Relaxed structures: Nb2C

A uniaxial stress strained Nb2C along [0001]. Positive strain is tensile. The atoms and the rest of the lattice relaxed, so that the only stress is the imposed one.

Nb2C (P-3m1), relaxed in optB88-vdW (VASP):
{"group": "P-3m1", "cell": {"a": 3.138, "c": 4.982}, "sites": [["C", "1a", 0, 0, 0], ["Nb", "2d", "1/3", "2/3", 0.2513]]}

Nb2C (P-3m1), -1.2% uniaxial strain along [0001], relaxed in r2SCAN (our DFT code):
{"group": "P-3m1", "cell": {"a": 3.141, "c": 4.923}, "sites": [["C", "1a", 0, 0, 0], ["Nb", "2d", "1/3", "2/3", 0.251]]}

Nb2C (P-3m1), -1.2% uniaxial strain along [0001], relaxed in PBEsol (GPAW):
{"group": "P-3m1", "cell": {"a": 3.115, "c": 4.88}, "sites": [["C", "1a", 0, 0, 0], ["Nb", "2d", "1/3", "2/3", 0.2507]]}

Nb2C (P-3m1), -1.2% uniaxial strain along [0001], relaxed in MS1 (VASP):
{"group": "P-3m1", "cell": {"a": 3.134, "c": 4.912}, "sites": [["C", "1a", 0, 0, 0], ["Nb", "2d", "1/3", "2/3", 0.2504]]}

Nb2C (P-3m1), -1.2% uniaxial strain along [0001], relaxed in rSCAN (VASP):
{"group": "P-3m1", "cell": {"a": 3.137, "c": 4.917}, "sites": [["C", "1a", 0, 0, 0], ["Nb", "2d", "1/3", "2/3", 0.2508]]}

Nb2C (P-3m1), -1.2% uniaxial strain along [0001], relaxed in HSE06 (our DFT code):
{"group": "P-3m1", "cell": {"a": 3.124, "c": 4.903}, "sites": [["C", "1a", 0, 0, 0], ["Nb", "2d", "1/3", "2/3", 0.2501]]}

Nb2C (P-3m1), -2.4% uniaxial strain along [0001], relaxed in r2SCAN (our DFT code):
{"group": "P-3m1", "cell": {"a": 3.15, "c": 4.863}, "sites": [["C", "1a", 0, 0, 0], ["Nb", "2d", "1/3", "2/3", 0.2516]]}

Nb2C (P-3m1), -2.4% uniaxial strain along [0001], relaxed in PBEsol (GPAW):
{"group": "P-3m1", "cell": {"a": 3.124, "c": 4.821}, "sites": [["C", "1a", 0, 0, 0], ["Nb", "2d", "1/3", "2/3", 0.2513]]}

Nb2C (P-3m1), -2.4% uniaxial strain along [0001], relaxed in MS1 (VASP):
{"group": "P-3m1", "cell": {"a": 3.143, "c": 4.852}, "sites": [["C", "1a", 0, 0, 0], ["Nb", "2d", "1/3", "2/3", 0.251]]}

Nb2C (P-3m1), -2.4% uniaxial strain along [0001], relaxed in rSCAN (VASP):
{"group": "P-3m1", "cell": {"a": 3.146, "c": 4.857}, "sites": [["C", "1a", 0, 0, 0], ["Nb", "2d", "1/3", "2/3", 0.2514]]}

Nb2C (P-3m1), -2.4% uniaxial strain along [0001], relaxed in HSE06 (our DFT code):
{"group": "P-3m1", "cell": {"a": 3.132, "c": 4.843}, "sites": [["C", "1a", 0, 0, 0], ["Nb", "2d", "1/3", "2/3", 0.2508]]}

Nb2C (P-3m1), -3.6% uniaxial strain along [0001], relaxed in r2SCAN (our DFT code):
{"group": "P-3m1", "cell": {"a": 3.159, "c": 4.803}, "sites": [["C", "1a", 0, 0, 0], ["Nb", "2d", "1/3", "2/3", 0.2522]]}

Nb2C (P-3m1), -3.6% uniaxial strain along [0001], relaxed in PBEsol (GPAW):
{"group": "P-3m1", "cell": {"a": 3.133, "c": 4.761}, "sites": [["C", "1a", 0, 0, 0], ["Nb", "2d", "1/3", "2/3", 0.2519]]}

Nb2C (P-3m1), -3.6% uniaxial strain along [0001], relaxed in optB88-vdW (VASP):
{"group": "P-3m1", "cell": {"a": 3.166, "c": 4.802}, "sites": [["C", "1a", 0, 0, 0], ["Nb", "2d", "1/3", "2/3", 0.2531]]}

Nb2C (P-3m1), -3.6% uniaxial strain along [0001], relaxed in MS1 (VASP):
{"group": "P-3m1", "cell": {"a": 3.152, "c": 4.793}, "sites": [["C", "1a", 0, 0, 0], ["Nb", "2d", "1/3", "2/3", 0.2515]]}

Nb2C (P-3m1), -3.6% uniaxial strain along [0001], relaxed in rSCAN (VASP):
{"group": "P-3m1", "cell": {"a": 3.155, "c": 4.798}, "sites": [["C", "1a", 0, 0, 0], ["Nb", "2d", "1/3", "2/3", 0.252]]}

Nb2C (P-3m1), -3.6% uniaxial strain along [0001], relaxed in HSE06 (our DFT code):
{"group": "P-3m1", "cell": {"a": 3.141, "c": 4.784}, "sites": [["C", "1a", 0, 0, 0], ["Nb", "2d", "1/3", "2/3", 0.2513]]}

Nb2C (P-3m1), -3.6% uniaxial strain along [0001], other dimensions held, relaxed in r2SCAN (our DFT code):
{"group": "P-3m1", "cell": {"a": 3.133, "c": 4.803}, "sites": [["C", "1a", 0, 0, 0], ["Nb", "2d", "1/3", "2/3", 0.253]]}

Nb2C (P-3m1), -3.6% uniaxial strain along [0001], other dimensions held, relaxed in PBEsol (GPAW):
{"group": "P-3m1", "cell": {"a": 3.106, "c": 4.761}, "sites": [["C", "1a", 0, 0, 0], ["Nb", "2d", "1/3", "2/3", 0.2529]]}

Nb2C (P-3m1), -3.6% uniaxial strain along [0001], other dimensions held, relaxed in MS1 (VASP):
{"group": "P-3m1", "cell": {"a": 3.126, "c": 4.793}, "sites": [["C", "1a", 0, 0, 0], ["Nb", "2d", "1/3", "2/3", 0.2524]]}

Nb2C (P-3m1), -3.6% uniaxial strain along [0001], other dimensions held, relaxed in rSCAN (VASP):
{"group": "P-3m1", "cell": {"a": 3.129, "c": 4.798}, "sites": [["C", "1a", 0, 0, 0], ["Nb", "2d", "1/3", "2/3", 0.2528]]}

Nb2C (P-3m1), -3.6% uniaxial strain along [0001], other dimensions held, relaxed in HSE06 (our DFT code):
{"group": "P-3m1", "cell": {"a": 3.115, "c": 4.784}, "sites": [["C", "1a", 0, 0, 0], ["Nb", "2d", "1/3", "2/3", 0.2521]]}
